Relaxed structures: BaSrCl4

Films of BaSrCl4 with (11-20) faces were cut to different thicknesses. Each has the bulk's composition, and bare surfaces. Indices refer to the conventional cell of the ordered crystal (R-3m). On the cubic axes of the simpler crystal in which Sr and Ba aren't told apart, (11-20) is of the type {110}. The in-plane lattice was held at the bulk's, and all atoms relaxed.

BaSrCl4 (R-3m), relaxed in HSE06 (VASP):
{"group": "R-3m", "cell": {"a": 5.083, "c": 24.808}, "sites": [["Ba", "3a", 0, 0, 0], ["Cl", "6c", 0, 0, 0.1284], ["Cl", "6c", 0, 0, 0.3785], ["Sr", "3b", 0, 0, 0.5]]}

The (11-20) surface of BaSrCl4 (R-3m), 5.0 Å film, relaxed in HSE06 (VASP):
12
Lattice="8.7734 -0.0002 0 -2.9444 8.2965 0 0 0 15.5059" pbc="T T F"
Cl 4.367 2.933 6.289
Cl 1.462 5.363 6.289
Cl 7.148 0.984 6.456
Cl -1.319 7.312 6.456
Ba -1.472 4.148 6.745
Sr 4.387 0 7.059
Sr 2.914 4.148 8.447
Ba 0 0 8.761
Cl 0.153 3.164 9.05
Cl 5.676 5.132 9.05
Cl 2.934 1.215 9.217
Cl 2.895 7.082 9.217

The (11-20) surface of BaSrCl4 (R-3m), 5.0 Å film, relaxed in PBEsol (VASP):
12
Lattice="8.645 0.0003 0 -2.9009 8.1738 0 0 0 15.5059" pbc="T T F"
Cl 4.306 2.896 6.304
Cl 1.439 5.278 6.304
Cl 7.054 0.97 6.463
Cl -1.31 7.204 6.463
Ba -1.45 4.087 6.752
Sr 4.322 0 7.058
Sr 2.872 4.087 8.448
Ba 0 0 8.753
Cl 0.141 3.117 9.043
Cl 5.603 5.057 9.043
Cl 2.889 1.191 9.202
Cl 2.855 6.983 9.202

The (11-20) surface of BaSrCl4 (R-3m), 5.0 Å film, relaxed in r2SCAN (VASP):
12
Lattice="8.7606 0.0001 0 -2.9398 8.2835 0 0 0 15.5059" pbc="T T F"
Cl 4.349 2.924 6.278
Cl 1.472 5.36 6.278
Cl 7.142 0.972 6.465
Cl -1.322 7.312 6.465
Ba -1.47 4.142 6.714
Sr 4.38 0 7.056
Sr 2.91 4.142 8.45
Ba 0 0 8.792
Cl 0.148 3.17 9.041
Cl 5.673 5.113 9.041
Cl 2.942 1.218 9.228
Cl 2.879 7.065 9.228

The (11-20) surface of BaSrCl4 (R-3m), 7.5 Å film, relaxed in HSE06 (VASP):
18
Lattice="8.7734 -0.0002 0 -2.9444 8.2965 0 0 0 18.0117" pbc="T T F"
Cl 7.181 1.004 6.394
Cl -1.352 7.292 6.394
Cl 4.354 3.011 6.489
Cl 1.475 5.286 6.489
Ba -1.472 4.148 6.569
Sr 4.387 0 6.74
Ba 0 0 9.006
Cl 2.941 1.08 9.006
Cl 0.06 3.132 9.006
Sr 2.914 4.148 9.006
Cl 5.769 5.165 9.006
Cl 2.888 7.216 9.006
Sr 4.387 0 11.271
Ba -1.472 4.148 11.442
Cl 4.354 3.011 11.523
Cl 1.475 5.286 11.523
Cl 7.181 1.004 11.618
Cl -1.352 7.292 11.618

The (11-20) surface of BaSrCl4 (R-3m), 7.5 Å film, relaxed in PBEsol (VASP):
18
Lattice="8.645 0.0003 0 -2.9009 8.1738 0 0 0 18.0117" pbc="T T F"
Cl 7.086 0.988 6.435
Cl -1.342 7.186 6.435
Cl 4.287 2.973 6.523
Cl 1.457 5.201 6.523
Ba -1.45 4.087 6.602
Sr 4.322 0 6.766
Ba 0 0 9.006
Cl 2.896 1.07 9.006
Cl 0.057 3.088 9.006
Sr 2.872 4.087 9.006
Cl 5.687 5.087 9.006
Cl 2.848 7.104 9.006
Sr 4.322 0 11.245
Ba -1.45 4.087 11.41
Cl 4.287 2.973 11.489
Cl 1.457 5.201 11.489
Cl 7.086 0.988 11.577
Cl -1.342 7.186 11.577

The (11-20) surface of BaSrCl4 (R-3m), 7.5 Å film, relaxed in r2SCAN (VASP):
18
Lattice="8.7606 0.0001 0 -2.9398 8.2835 0 0 0 18.0117" pbc="T T F"
Cl 7.175 0.996 6.393
Cl -1.354 7.288 6.393
Cl 4.339 3.008 6.489
Cl 1.481 5.276 6.489
Ba -1.47 4.142 6.558
Sr 4.38 0 6.737
Ba 0 0 9.006
Cl 2.939 1.08 9.006
Cl 0.06 3.132 9.006
Sr 2.91 4.142 9.006
Cl 5.76 5.152 9.006
Cl 2.881 7.203 9.006
Sr 4.38 0 11.275
Cl 4.339 3.008 11.523
Ba -1.47 4.142 11.453
Cl 1.481 5.276 11.523
Cl 7.175 0.996 11.619
Cl -1.354 7.288 11.619

The (11-20) surface of BaSrCl4 (R-3m), 10.0 Å film, relaxed in HSE06 (VASP):
24
Lattice="8.7734 -0.0002 0 -2.9444 8.2965 0 0 0 20.5176" pbc="T T F"
Cl 7.156 0.995 6.324
Cl -1.327 7.301 6.324
Cl 4.34 2.986 6.452
Cl 1.489 5.31 6.452
Ba -1.472 4.148 6.597
Sr 4.387 0 6.849
Ba 0 0 8.796
Sr 2.914 4.148 8.802
Cl 0.052 3.125 8.993
Cl 5.777 5.172 8.993
Cl 2.948 1.058 9.112
Cl 2.881 7.239 9.112
Cl 4.353 3.09 11.406
Cl 1.476 5.206 11.406
Cl 7.249 1.023 11.525
Cl -1.42 7.273 11.525
Sr 4.387 0 11.715
Ba -1.472 4.148 11.721
Sr 2.914 4.148 13.669
Ba 0 0 13.921
Cl 2.961 1.162 14.066
Cl 2.868 7.134 14.066
Cl 0.146 3.153 14.194
Cl 5.683 5.143 14.194

The (11-20) surface of BaSrCl4 (R-3m), 10.0 Å film, relaxed in PBEsol (VASP):
24
Lattice="8.645 0.0003 0 -2.9009 8.1738 0 0 0 20.5176" pbc="T T F"
Cl 7.062 0.981 6.379
Cl -1.318 7.193 6.379
Cl 4.278 2.95 6.496
Cl 1.466 5.224 6.496
Ba -1.45 4.087 6.647
Sr 4.322 0 6.886
Ba 0 0 8.822
Sr 2.872 4.087 8.825
Cl 0.049 3.084 9.022
Cl 5.695 5.09 9.022
Cl 2.906 1.049 9.127
Cl 2.838 7.125 9.127
Cl 4.288 3.038 11.39
Cl 1.456 5.136 11.39
Cl 7.145 1.003 11.495
Cl -1.401 7.171 11.495
Sr 4.322 0 11.693
Ba -1.45 4.087 11.696
Sr 2.872 4.087 13.632
Ba 0 0 13.87
Cl 2.916 1.137 14.021
Cl 2.828 7.037 14.021
Cl 0.133 3.106 14.138
Cl 5.611 5.068 14.138

The (11-20) surface of BaSrCl4 (R-3m), 10.0 Å film, relaxed in r2SCAN (VASP):
24
Lattice="8.7606 0.0001 0 -2.9398 8.2835 0 0 0 20.5176" pbc="T T F"
Cl 7.149 0.986 6.328
Cl -1.329 7.297 6.328
Cl 4.326 2.981 6.455
Cl 1.495 5.303 6.455
Ba -1.47 4.142 6.581
Sr 4.38 0 6.845
Ba 0 0 8.812
Sr 2.91 4.142 8.816
Cl 0.051 3.126 8.993
Cl 5.769 5.158 8.993
Cl 2.948 1.058 9.116
Cl 2.873 7.226 9.116
Cl 4.343 3.084 11.401
Cl 1.478 5.2 11.401
Cl 7.239 1.016 11.524
Cl -1.418 7.268 11.524
Sr 4.38 0 11.702
Ba -1.47 4.142 11.706
Sr 2.91 4.142 13.672
Ba 0 0 13.937
Cl 2.965 1.161 14.063
Cl 2.856 7.123 14.063
Cl 0.141 3.156 14.19
Cl 5.679 5.128 14.19
